Relaxed structures: Ag7In3

Films of Ag7In3 with (100) faces were cut to different thicknesses. Each has the bulk's composition, and bare surfaces. Indices refer to the conventional cell of the ordered crystal (C2/m). On the cubic axes of the simpler crystal in which Ag and In aren't told apart, (100) is of the type {110}. The in-plane lattice was held at the bulk's, and all atoms relaxed.

Ag7In3 (C2/m), relaxed in r2SCAN+D3(BJ)-ATM:
{"group": "C2/m", "cell": {"a": 15.049, "b": 4.245, "c": 5.895, "beta": 102.02}, "sites": [["Ag", "2a", 0, 0, 0], ["Ag", "4i", 0.0971, 0.5, 0.3038], ["Ag", "4i", 0.1005, 0.5, 0.8036], ["Ag", "4i", 0.2008, 0, 0.6042], ["In", "2c", 0, 0, 0.5], ["In", "4i", 0.1968, 0, 0.1128]]}

The (100) surface of Ag7In3 (C2/m), 7.3 Å film, relaxed in r2SCAN:
10
Lattice="4.2633 0 0 0 5.9217 0 0 0 18.8804" pbc="T T F"
In 2.132 1.587 6.38
Ag 2.132 4.547 6.604
Ag 0 0.129 7.906
Ag 0 3.044 7.906
Ag 2.132 1.587 9.44
In 2.132 4.547 9.44
Ag 0 0.129 10.975
Ag 0 3.044 10.975
Ag 2.132 4.547 12.276
In 2.132 1.587 12.501

The (100) surface of Ag7In3 (C2/m), 7.3 Å film, relaxed in PBEsol:
10
Lattice="4.2151 0 0 0 5.8542 0 0 0 18.8804" pbc="T T F"
In 2.108 1.569 6.453
Ag 2.108 4.496 6.64
Ag 0 0.12 7.931
Ag 0 3.018 7.931
Ag 2.108 1.568 9.44
In 2.108 4.496 9.44
Ag 0 0.119 10.949
Ag 0 3.017 10.949
Ag 2.108 4.495 12.241
In 2.108 1.568 12.428

The (100) surface of Ag7In3 (C2/m), 7.3 Å film, relaxed in r2SCAN+D3(BJ)-ATM:
10
Lattice="4.2454 0 0 0 5.8952 0 0 0 18.8804" pbc="T T F"
In 2.123 1.579 6.38
Ag 2.123 4.527 6.605
Ag 0 0.127 7.915
Ag 0 3.031 7.915
Ag 2.123 1.579 9.44
In 2.123 4.527 9.44
Ag 0 0.127 10.965
Ag 0 3.031 10.965
Ag 2.123 4.527 12.275
In 2.123 1.579 12.5

The (100) surface of Ag7In3 (C2/m), 14.6 Å film, relaxed in r2SCAN+D3(BJ)-ATM:
20
Lattice="4.2454 0 0 0 5.8952 0 0 0 26.1941" pbc="T T F"
In 2.123 1.651 6.418
Ag 2.123 4.577 6.587
Ag 0 0.162 7.871
Ag 0 3.076 7.907
Ag 2.123 1.589 9.422
In 2.123 4.529 9.403
Ag 0 0.093 10.824
Ag 0 3.063 10.882
In 2.123 1.54 12.305
Ag 2.123 4.554 12.366
Ag 0 0.184 13.828
In 0 3.198 13.889
Ag 2.123 1.675 15.312
Ag 2.123 4.646 15.37
In 0 0.21 16.791
Ag 0 3.149 16.772
Ag 2.123 1.662 18.287
Ag 2.123 4.576 18.323
Ag 0 0.161 19.607
In 0 3.088 19.776

The (100) surface of Ag7In3 (C2/m), 21.9 Å film, relaxed in r2SCAN:
30
Lattice="4.2633 0 0 0 5.9217 0 0 0 33.5078" pbc="T T F"
In 2.132 1.591 6.362
Ag 2.132 4.541 6.542
Ag 0 0.112 7.821
Ag 0 3.042 7.838
Ag 2.132 1.568 9.365
In 2.132 4.522 9.363
Ag 0 0.068 10.785
Ag 0 3.048 10.818
In 2.132 1.524 12.254
Ag 2.132 4.548 12.336
Ag 0 0.164 13.799
In 0 3.2 13.85
Ag 2.132 1.68 15.245
Ag 2.132 4.651 15.34
In 0 0.212 16.754
Ag 0 3.173 16.754
Ag 2.132 1.695 18.168
Ag 2.132 4.666 18.262
Ag 0 0.26 19.709
In 0 3.146 19.658
Ag 2.132 1.798 21.172
In 2.132 4.822 21.253
Ag 0 0.356 22.723
Ag 0 3.298 22.69
In 2.132 1.824 24.145
Ag 2.132 4.778 24.142
Ag 0 0.312 25.687
Ag 0 3.304 25.67
Ag 2.132 1.805 26.966
In 2.132 4.755 27.146

The (100) surface of Ag7In3 (C2/m), 21.9 Å film, relaxed in PBEsol:
30
Lattice="4.2151 0 0 0 5.8542 0 0 0 33.5078" pbc="T T F"
In 2.107 1.57 6.485
Ag 2.107 4.486 6.656
Ag 0 0.104 7.923
Ag 0 3.01 7.94
Ag 2.107 1.547 9.444
In 2.107 4.468 9.452
Ag 0 0.065 10.853
Ag 0 3.006 10.886
In 2.107 1.499 12.299
Ag 2.107 4.487 12.386
Ag 0 0.173 13.831
In 0 3.17 13.887
Ag 2.107 1.664 15.262
Ag 2.107 4.602 15.351
In 0 0.21 16.754
Ag 0 3.137 16.754
Ag 2.107 1.672 18.157
Ag 2.107 4.61 18.246
In 0 3.103 19.621
Ag 0 0.247 19.677
Ag 2.107 1.787 21.122
In 2.107 4.775 21.209
Ag 0 3.267 22.622
Ag 0 0.355 22.654
In 2.107 1.806 24.056
Ag 2.107 4.727 24.064
Ag 0 0.316 25.585
Ag 0 3.264 25.568
Ag 2.107 1.788 26.852
In 2.107 4.704 27.022

The (100) surface of Ag7In3 (C2/m), 21.9 Å film, relaxed in r2SCAN+D3(BJ)-ATM:
30
Lattice="4.2454 0 0 0 5.8952 0 0 0 33.5078" pbc="T T F"
In 2.123 1.589 6.394
Ag 2.123 4.526 6.574
Ag 0 0.116 7.863
Ag 0 3.034 7.879
Ag 2.123 1.564 9.397
In 2.123 4.505 9.393
Ag 0 0.071 10.815
Ag 0 3.036 10.847
In 2.123 1.52 12.275
Ag 2.123 4.528 12.355
Ag 0 0.167 13.812
In 0 3.185 13.862
Ag 2.123 1.673 15.252
Ag 2.123 4.631 15.345
In 0 0.211 16.754
Ag 0 3.159 16.754
Ag 2.123 1.687 18.163
Ag 2.123 4.644 18.255
In 0 3.132 19.646
Ag 0 0.256 19.696
Ag 2.123 1.79 21.153
In 2.123 4.797 21.233
Ag 0 0.352 22.692
Ag 0 3.281 22.661
In 2.123 1.812 24.114
Ag 2.123 4.754 24.111
Ag 0 0.307 25.645
Ag 0 3.284 25.628
Ag 2.123 1.791 26.934
In 2.123 4.728 27.113
